Relaxed structures: In7GaP8

In In7GaP8, one P atom in 16 (site 5 of 8) was replaced by S, Ge or As. All runs used one cell of 32 atoms, in which the atoms and the lattice relaxed.

In7GaP8 (Cm), relaxed in r2SCAN:
{"group": "Cm", "cell": {"a": 27.127, "b": 4.135, "c": 7.17, "beta": 95.12}, "sites": [["Ga", "2a", 0.0002, 0, 0.9989], ["In", "2a", 0.1222, 0.5, 0.8773], ["In", "2a", 0.1242, 0, 0.3707], ["In", "2a", 0.2483, 0, 0.7501], ["In", "2a", 0.2518, 0.5, 0.2501], ["In", "2a", 0.3759, 0.5, 0.6295], ["In", "2a", 0.3779, 0, 0.1225], ["In", "2a", 0.4999, 0, 0.4997], ["P", "2a", 0.0881, 0, 0.0295], ["P", "2a", 0.0939, 0.5, 0.5306], ["P", "2a", 0.2167, 0.5, 0.9088], ["P", "2a", 0.2186, 0, 0.4034], ["P", "2a", 0.3427, 0, 0.7819], ["P", "2a", 0.3464, 0.5, 0.2821], ["P", "2a", 0.4705, 0.5, 0.6724], ["P", "2a", 0.4727, 0, 0.1426]]}

In7GaP8 (Cm), relaxed in PBEsol:
{"group": "Cm", "cell": {"a": 26.995, "b": 4.117, "c": 7.138, "beta": 95.11}, "sites": [["Ga", "2a", 0, 0, 0.9991], ["In", "2a", 0.1222, 0.5, 0.8774], ["In", "2a", 0.1242, 0, 0.3706], ["In", "2a", 0.2482, 0, 0.7501], ["In", "2a", 0.2518, 0.5, 0.2502], ["In", "2a", 0.3759, 0.5, 0.6294], ["In", "2a", 0.3779, 0, 0.1225], ["In", "2a", 0.4998, 0, 0.4996], ["P", "2a", 0.0881, 0, 0.0295], ["P", "2a", 0.0939, 0.5, 0.5306], ["P", "2a", 0.2167, 0.5, 0.9089], ["P", "2a", 0.2186, 0, 0.4033], ["P", "2a", 0.3427, 0, 0.7819], ["P", "2a", 0.3464, 0.5, 0.282], ["P", "2a", 0.4705, 0.5, 0.6722], ["P", "2a", 0.4728, 0, 0.1427]]}

In7GaP8 (started in Cm), relaxed in HSE06:
32
Lattice="-0.6343 4.1323 7.1369 0.6349 4.1315 -7.1363 -13.5646 -2.067 0.0069" pbc="T T T"
In -6.262 4.131 -5.348
P -3.717 4.131 -5.122
In -9.796 2.065 -4.483
P -7.255 2.065 -4.252
In 0.315 2.066 -3.57
P -10.721 4.131 -3.344
In -3.13 4.131 -2.645
P -0.593 4.132 -2.343
In -6.666 2.065 -1.78
P -4.126 2.066 -1.554
P -4.126 6.197 -1.554
In -10.168 -0.001 -0.871
In -10.167 4.131 -0.871
P -7.623 -0.001 -0.649
P -7.623 4.131 -0.648
Ga -13.56 2.065 0
P -11.185 2.065 0.217
P -11.185 6.197 0.218
In -3.394 2.066 0.878
In -3.394 6.198 0.878
P -0.835 2.066 1.023
P -0.835 6.198 1.023
In -6.897 4.131 1.788
P -4.352 4.132 2.015
In -10.43 2.065 2.653
P -7.89 2.065 2.884
In -0.319 2.066 3.567
P -11.355 4.131 3.793
In -3.765 4.132 4.492
P -1.228 4.132 4.793
In -7.3 2.066 5.357
Ga -14.194 2.065 7.137

S substituting for P (site 5 of 8) in In7GaP8 (Cm), 1 in 16, relaxed in r2SCAN:
32
Lattice="-0.6282 4.1338 7.1736 0.6369 4.1664 -7.1916 -13.5635 -2.0894 0.008" pbc="T T T"
In -6.26 4.154 -5.396
P -3.698 4.162 -5.179
In -9.794 2.076 -4.527
P -7.249 2.083 -4.285
P -10.717 4.145 -3.37
In -3.19 4.152 -2.69
S -0.584 4.159 -2.345
In -6.667 2.073 -1.802
P -4.111 2.073 -1.567
P -4.104 6.235 -1.573
In -10.167 -0.016 -0.869
In -10.169 4.142 -0.883
P -7.613 -0.002 -0.654
P -7.618 4.146 -0.664
Ga -13.548 6.206 -0.013
Ga -13.548 2.051 0.097
P -11.182 2.065 0.214
P -11.18 6.215 0.204
In -3.392 2.081 0.879
In -3.383 6.207 0.871
P -0.832 2.066 1.004
P -0.823 6.232 0.999
In -6.903 4.138 1.784
P -4.352 4.147 2.015
In -10.43 2.058 2.667
P -7.88 2.065 2.902
In -13.867 0.028 3.535
In -13.856 4.05 3.537
P -11.345 4.144 3.817
In -3.762 4.135 4.495
P -1.225 4.131 4.828
In -7.296 2.05 5.386

S substituting for P (site 5 of 8) in In7GaP8 (Cm), 1 in 16, relaxed in PBEsol:
32
Lattice="-0.627 4.1197 7.1413 0.6347 4.1411 -7.1531 -13.5041 -2.0778 0.0084" pbc="T T T"
In -6.23 4.132 -5.364
P -3.683 4.137 -5.15
In -9.747 2.062 -4.502
P -7.216 2.07 -4.262
P -10.668 4.12 -3.347
In -3.173 4.132 -2.673
S -0.579 4.138 -2.333
In -6.637 2.063 -1.791
P -4.094 2.062 -1.557
P -4.09 6.204 -1.56
In -10.118 -0.015 -0.862
In -10.122 4.123 -0.872
P -7.577 -0.003 -0.65
P -7.584 4.126 -0.657
Ga -13.489 6.179 -0.005
Ga -13.49 2.048 0.092
P -11.131 2.055 0.215
P -11.129 6.186 0.21
In -3.379 2.072 0.877
In -3.373 6.178 0.872
P -0.83 2.056 1.002
P -0.825 6.204 0.998
In -6.874 4.119 1.781
P -4.337 4.127 2.009
In -10.388 2.05 2.656
P -7.851 2.056 2.889
In -13.805 0.039 3.524
In -13.798 4.042 3.524
P -11.295 4.126 3.804
In -3.75 4.12 4.476
P -1.225 4.119 4.808
In -7.266 2.045 5.36

S substituting for P (site 5 of 8) in In7GaP8 (Cm), 1 in 16, relaxed in HSE06:
32
Lattice="-0.6332 4.147 7.1808 0.6351 4.1455 -7.1798 -13.5601 -2.0761 0.0064" pbc="T T T"
P -3.71 4.144 -5.172
In -9.794 2.07 -4.511
P -7.249 2.074 -4.277
P -10.72 4.136 -3.353
In -3.194 4.145 -2.686
S -0.604 4.144 -2.338
In -6.663 2.073 -1.794
P -4.109 2.066 -1.562
P -4.105 6.224 -1.559
In -10.166 -0.002 -0.871
In -10.165 4.142 -0.868
P -7.614 -0.002 -0.658
P -7.612 4.145 -0.654
Ga -13.559 2.072 0.087
P -11.178 2.07 0.23
P -11.169 6.217 0.224
In -3.393 2.083 0.885
In -3.388 6.208 0.887
P -0.836 2.068 1.02
P -0.832 6.227 1.02
In -6.903 0.001 1.791
In -6.906 4.143 1.797
P -4.354 4.146 2.026
In -10.43 2.07 2.679
P -7.877 2.07 2.909
In -0.312 2.118 3.541
In -0.311 6.176 3.538
P -11.355 4.15 3.826
In -3.757 4.145 4.505
P -1.221 4.148 4.824
In -7.292 2.071 5.389
Ga -14.18 2.072 7.186

Ge substituting for P (site 5 of 8) in In7GaP8 (Cm), 1 in 16, relaxed in r2SCAN:
32
Lattice="-0.6524 4.1139 7.189 0.6528 4.114 -7.189 -13.6456 -2.0575 0.034" pbc="T T T"
P -3.755 4.112 -5.166
In -9.837 2.056 -4.501
P -7.291 2.055 -4.268
P -10.75 4.129 -3.346
In -3.187 4.112 -2.669
Ge -0.63 4.115 -2.317
In -6.726 2.046 -1.778
P -4.189 2.047 -1.553
P -4.18 6.179 -1.549
In -10.258 0.003 -0.857
In -10.229 4.111 -0.853
P -7.714 0 -0.636
P -7.677 4.114 -0.63
Ga -13.615 2.058 0.065
P -11.269 6.167 0.246
P -11.245 2.06 0.278
In -3.415 2.052 0.88
In -3.41 6.176 0.882
P -0.839 2.058 1.025
P -0.839 6.17 1.025
In -6.946 -0.006 1.793
In -6.92 4.12 1.808
P -4.367 4.116 2.039
In -10.43 2.058 2.693
P -7.9 2.059 2.93
In -13.931 -0.011 3.586
In -13.938 4.123 3.584
P -11.412 4.099 3.838
In -3.8 4.114 4.533
P -1.243 4.113 4.831
In -7.368 2.068 5.423
Ga -14.293 2.055 7.215

Ge substituting for P (site 5 of 8) in In7GaP8 (Cm), 1 in 16, relaxed in PBEsol:
32
Lattice="-0.6499 4.0934 7.1583 0.6504 4.0934 -7.1583 -13.5822 -2.0474 0.035" pbc="T T T"
P -3.736 4.091 -5.145
In -9.791 2.045 -4.481
P -7.256 2.044 -4.25
P -10.699 4.11 -3.33
In -3.175 4.091 -2.661
Ge -0.627 4.094 -2.306
In -6.696 2.034 -1.771
P -4.17 2.037 -1.547
P -4.161 6.148 -1.543
In -10.212 0.003 -0.853
In -10.181 4.09 -0.848
P -7.682 0 -0.632
P -7.64 4.093 -0.626
Ga -13.554 2.047 0.072
P -11.216 6.136 0.248
P -11.192 2.05 0.28
In -3.399 2.042 0.875
In -3.393 6.144 0.877
P -0.837 2.048 1.023
P -0.836 6.139 1.022
In -6.912 -0.007 1.784
In -6.885 4.1 1.801
P -4.345 4.095 2.031
In -10.375 2.048 2.681
P -7.858 2.048 2.919
In -13.868 -0.01 3.571
In -13.875 4.102 3.568
P -11.36 4.076 3.823
In -3.78 4.093 4.514
P -1.237 4.093 4.807
In -7.335 2.058 5.401
Ga -0.649 4.092 7.151

Ge substituting for P (site 5 of 8) in In7GaP8 (Cm), 1 in 16, relaxed in HSE06:
32
Lattice="-0.6581 4.105 7.2044 0.6597 4.0937 -7.1978 -13.6677 -2.0523 0.0425" pbc="T T T"
P -3.765 4.092 -5.169
In -9.841 2.041 -4.501
P -7.298 2.042 -4.266
P -10.76 4.106 -3.336
In -3.213 4.097 -2.672
Ge -0.655 4.091 -2.291
In -6.733 2.035 -1.777
P -4.196 2.034 -1.548
P -4.187 6.159 -1.539
In -10.266 0.002 -0.852
In -10.236 4.094 -0.843
P -7.725 -0.002 -0.631
P -7.684 4.097 -0.623
Ga -13.625 2.057 0.091
P -11.251 2.051 0.294
P -11.276 6.143 0.263
In -3.428 2.044 0.887
In -3.421 6.155 0.892
P -0.85 2.046 1.026
P -0.848 6.156 1.033
In -6.962 -0.005 1.798
In -6.936 4.105 1.817
P -4.382 4.101 2.049
In -10.442 2.052 2.706
P -7.914 2.051 2.946
In -13.937 -0.004 3.578
In -13.944 4.11 3.58
P -11.429 4.084 3.86
In -3.819 4.102 4.54
P -1.257 4.1 4.841
In -7.381 2.066 5.437
Ga -14.312 2.051 7.24

As substituting for P (site 5 of 8) in In7GaP8 (Cm), 1 in 16, relaxed in r2SCAN:
32
Lattice="-0.6352 4.143 7.1596 0.6353 4.1431 -7.1596 -13.5887 -2.0717 0.0061" pbc="T T T"
In -6.277 4.139 -5.376
P -3.731 4.142 -5.156
In -9.815 2.071 -4.499
P -7.269 2.071 -4.268
P -10.722 4.151 -3.356
In -3.203 4.143 -2.665
As -0.6 4.143 -2.349
In -6.694 2.066 -1.785
P -4.152 2.062 -1.556
P -4.148 6.224 -1.554
In -10.203 0 -0.874
In -10.19 4.143 -0.872
P -7.659 0 -0.651
P -7.641 4.143 -0.648
Ga -13.568 2.072 0.048
P -11.2 2.073 0.232
P -11.212 6.213 0.219
In -3.397 2.075 0.878
In -3.394 6.211 0.878
P -0.831 2.071 1.021
P -0.83 6.215 1.021
In -6.902 4.147 1.792
P -4.352 4.144 2.021
In -10.417 2.072 2.664
P -7.88 2.072 2.895
In -13.887 0.036 3.562
In -13.889 4.107 3.561
P -11.361 4.135 3.801
In -3.771 4.143 4.506
P -1.228 4.143 4.817
In -7.324 2.077 5.38
Ga -14.212 2.071 7.157

As substituting for P (site 5 of 8) in In7GaP8 (Cm), 1 in 16, relaxed in PBEsol:
32
Lattice="-0.6319 4.1253 7.1275 0.632 4.1255 -7.1275 -13.5236 -2.0628 0.0057" pbc="T T T"
In -6.246 4.121 -5.353
P -3.712 4.124 -5.135
In -9.767 2.062 -4.479
P -7.233 2.063 -4.25
P -10.669 4.133 -3.342
In -3.191 4.125 -2.654
As -0.598 4.125 -2.339
In -6.663 2.057 -1.777
P -4.134 2.053 -1.55
P -4.13 6.198 -1.547
In -10.156 0 -0.87
In -10.141 4.125 -0.868
P -7.623 0 -0.648
P -7.604 4.125 -0.645
Ga -13.505 2.063 0.051
P -11.144 2.064 0.232
P -11.156 6.186 0.218
In -3.381 2.066 0.873
In -3.377 6.184 0.874
P -0.827 2.062 1.017
P -0.826 6.189 1.017
In -6.868 4.129 1.784
P -4.33 4.127 2.012
In -10.363 2.063 2.652
P -7.839 2.063 2.881
In -13.821 0.037 3.544
In -13.823 4.088 3.543
P -11.305 4.117 3.783
In -3.753 4.125 4.485
P -1.223 4.125 4.794
In -7.29 2.068 5.357
Ga -14.147 2.062 7.127

As substituting for P (site 5 of 8) in In7GaP8 (Cm), 1 in 16, relaxed in HSE06:
32
Lattice="-0.6345 4.1405 7.1544 0.6352 4.1396 -7.1539 -13.5906 -2.0712 0.005" pbc="T T T"
In -6.282 4.136 -5.373
P -3.737 4.138 -5.153
In -9.816 2.069 -4.494
P -7.271 2.069 -4.264
P -10.724 4.147 -3.354
In -3.204 4.139 -2.664
As -0.602 4.14 -2.352
In -6.69 2.064 -1.784
P -4.15 2.06 -1.556
P -4.146 6.219 -1.553
In -10.2 -0.001 -0.875
In -10.187 4.139 -0.873
P -7.656 -0.001 -0.653
P -7.638 4.14 -0.65
Ga -13.569 2.069 0.049
P -11.193 2.071 0.232
P -11.205 6.208 0.219
In -3.402 2.073 0.878
In -3.398 6.207 0.879
P -0.837 2.07 1.025
P -0.836 6.21 1.025
In -6.907 4.143 1.79
P -4.358 4.141 2.019
In -10.418 2.07 2.664
P -7.882 2.07 2.894
In -13.887 0.035 3.559
In -13.889 4.103 3.558
P -11.363 4.132 3.798
In -3.771 4.14 4.5
P -1.23 4.14 4.807
In -7.32 2.075 5.376
Ga -14.214 2.069 7.152
